Relaxed structures: W3Mo4

Films of W3Mo4 with (110) faces were cut to different thicknesses. Each has the bulk's composition, and bare surfaces. Indices refer to the conventional cell of the ordered crystal (C2/m). On the cubic axes of the simpler crystal in which Mo and W aren't told apart, (110) is of the type {431}. The in-plane lattice was held at the bulk's, and all atoms relaxed.

W3Mo4 (C2/m), relaxed in r2SCAN (VASP):
{"group": "C2/m", "cell": {"a": 18.154, "b": 4.464, "c": 2.746, "beta": 95.8}, "sites": [["Mo", "4i", 0.0715, 0.5, 0.7145], ["Mo", "4i", 0.2142, 0.5, 0.1413], ["W", "2a", 0, 0, 0], ["W", "4i", 0.143, 0, 0.4288]]}

W3Mo4 (C2/m), relaxed in PBEsol (VASP):
{"group": "C2/m", "cell": {"a": 18.044, "b": 4.436, "c": 2.727, "beta": 95.77}, "sites": [["Mo", "4i", 0.0715, 0.5, 0.7146], ["Mo", "4i", 0.2143, 0.5, 0.1414], ["W", "2a", 0, 0, 0], ["W", "4i", 0.1431, 0, 0.4289]]}

The (110) surface of W3Mo4 (C2/m), 4.3 Å film, relaxed in r2SCAN (VASP):
7
Lattice="2.7461 -0.0007 0 -0.9152 9.3027 0 0 0 16.6908" pbc="T T F"
Mo 1.692 0.697 6.742
Mo -0.062 3.19 7.248
W 0.943 5.741 7.743
W 1.831 8.231 8.345
W 0.888 1.42 8.947
Mo 1.893 3.971 9.442
Mo 0.139 6.463 9.949

The (110) surface of W3Mo4 (C2/m), 4.3 Å film, relaxed in PBEsol (VASP):
7
Lattice="2.7267 0 0 -0.9064 9.2465 0 0 0 16.6908" pbc="T T F"
Mo 1.686 0.7 6.757
Mo -0.059 3.169 7.256
W 0.936 5.705 7.732
W 1.82 8.182 8.345
W 0.884 1.414 8.959
Mo 1.879 3.949 9.435
Mo 0.134 6.418 9.934

The (110) surface of W3Mo4 (C2/m), 8.6 Å film, relaxed in r2SCAN (VASP):
14
Lattice="2.7461 -0.0007 0 -0.9152 9.3027 0 0 0 20.9975" pbc="T T F"
Mo 1.799 0.8 6.657
Mo -0.078 3.256 7.185
W 0.92 5.731 7.787
W 1.845 8.216 8.279
W 0.932 1.427 8.952
Mo 1.832 3.943 9.544
Mo 0.019 6.462 10.196
Mo 0.898 8.931 10.801
Mo 0 2.147 11.454
W 0.9 4.663 12.045
W 1.817 7.176 12.719
W 0.912 0.359 13.211
Mo 1.91 2.835 13.812
Mo 0.033 5.29 14.341

The (110) surface of W3Mo4 (C2/m), 8.6 Å film, relaxed in PBEsol (VASP):
14
Lattice="2.7267 0 0 -0.9064 9.2465 0 0 0 20.9975" pbc="T T F"
Mo 1.794 0.794 6.683
Mo -0.075 3.23 7.205
W 0.915 5.689 7.798
W 1.836 8.163 8.294
W 0.924 1.417 8.969
Mo 1.817 3.921 9.553
Mo 0.016 6.425 10.196
Mo 0.898 8.876 10.801
Mo 0.003 2.133 11.444
W 0.897 4.636 12.029
W 1.804 7.138 12.703
W 0.905 0.365 13.2
Mo 1.895 2.824 13.792
Mo 0.026 5.26 14.314

The (110) surface of W3Mo4 (C2/m), 12.9 Å film, relaxed in r2SCAN (VASP):
21
Lattice="2.7461 -0.0007 0 -0.9152 9.3027 0 0 0 25.3042" pbc="T T F"
Mo 1.799 0.79 6.639
Mo -0.056 3.24 7.175
W 0.898 5.731 7.778
W 1.838 8.219 8.264
W 0.921 1.439 8.933
Mo 1.827 3.95 9.545
Mo 0.027 6.453 10.162
Mo 0.93 8.944 10.778
Mo -0.012 2.158 11.427
W 0.912 4.665 12.032
W 1.831 7.161 12.652
W 0.92 0.354 13.272
Mo 1.844 2.861 13.877
Mo -0.013 5.378 14.526
Mo 0.89 7.869 15.143
Mo 0.005 1.07 15.759
W 0.911 3.581 16.371
W 1.825 6.103 17.04
W 0.019 8.591 17.526
Mo 1.888 1.78 18.129
Mo 0.033 4.229 18.666

The (110) surface of W3Mo4 (C2/m), 12.9 Å film, relaxed in PBEsol (VASP):
21
Lattice="2.7267 0 0 -0.9064 9.2465 0 0 0 25.3042" pbc="T T F"
Mo 1.79 0.788 6.679
Mo -0.06 3.216 7.208
W 0.891 5.691 7.804
W 1.831 8.166 8.29
W 0.914 1.428 8.963
Mo 1.812 3.925 9.566
Mo 0.025 6.415 10.176
Mo 0.927 8.89 10.791
Mo -0.011 2.145 11.435
W 0.906 4.636 12.036
W 1.82 7.118 12.652
W 0.914 0.354 13.268
Mo 1.832 2.845 13.869
Mo -0.013 5.346 14.513
Mo 0.889 7.821 15.128
Mo 0.008 1.064 15.738
W 0.906 3.561 16.341
W 1.81 6.07 17.014
W 0.023 8.545 17.501
Mo 1.88 1.774 18.096
Mo 0.03 4.201 18.625
